Crystal record: BaZrSn2O7 (C2)

BaZrSn2O7 was derived from CaZrTi2O7 (C2) by replacing Ca by Ba, then replacing Ti by Sn.

Method
The geometry is from HSE06 (VASP, 520 eV cutoff) under symmetry constraints. Values from r2SCAN (VASP) and the machine-learned potential SevenNet-0 follow a separate relaxation.

Computing times, on virtual CPUs of a shared Intel Xeon server
Method | k-points | One run
HSE06 (VASP) | 3×3×3 | 13 min on 16 CPUs
r2SCAN (VASP) | 5×5×5 | 5.8 min on 2 CPUs
mBJ (VASP) | 5×5×5 | 10 min on 1 CPU
DSH (VASP) | 3×3×3 | 9.6 min on 16 CPUs
SevenNet-0 | n/a | under 1 s on 1 CPU
One run is the wall time to compute the 11-atom cell from scratch, at fixed geometry with those k-points, plus any analysis of its bands, orbitals and charges, which differs between methods. One run of DSH (VASP) leaves out the run for its permittivity. Semilocal runs correct the energies, forces and stresses of HSE06 (VASP) for a coarse k-mesh, and a single run's time leaves them out.

The HSE06 k-mesh is coarse, which can put its gap about 0.05 eV off.

Structure
Monoclinic, C2 (No. 5), with a = 7.601 Å, b = 9.181 Å, c = 5.222 Å, β = 98.9°
O 2b (0, 0.207, 1/2), 4c (0.104, 0.792, 0.251), 4c (0.169, 0.465, 0.223), 4c (0.293, 0.138, 0.208)
Ba 2a (0, 0.025, 0)
Sn 4c (0.229, 0.291, 0.432)
Zr 2a (0, 0.610, 0)

Properties
Property | Method and value
Band gap (eV) | HSE06 gives 4.15, r2SCAN gives 2.91
Formation energy (eV/atom) | HSE06 gives −2.355, r2SCAN gives −2.489, SevenNet-0 gives −2.270
Volume per atom (Å³) | HSE06 gives 16.37, r2SCAN gives 16.11, SevenNet-0 gives 16.99
Bulk modulus (GPa) | SevenNet-0 gives 70

In HSE06 the gap is indirect; the conduction edge is mainly Sn s, O p and O s. The hybrid DSH in the program VASP disagrees on the band gap, giving 5.53 eV. SCAN+rVV10 in the program VASP has no result, as its relaxation didn't settle in 14 steps. The force field rigid-ion Morse has no result, as it relaxes the crystal to another structure.

Stability
At 0 K, PBEsol in the program VASP finds it unstable, with imaginary vibration at the zone centre (down to 53i cm⁻¹).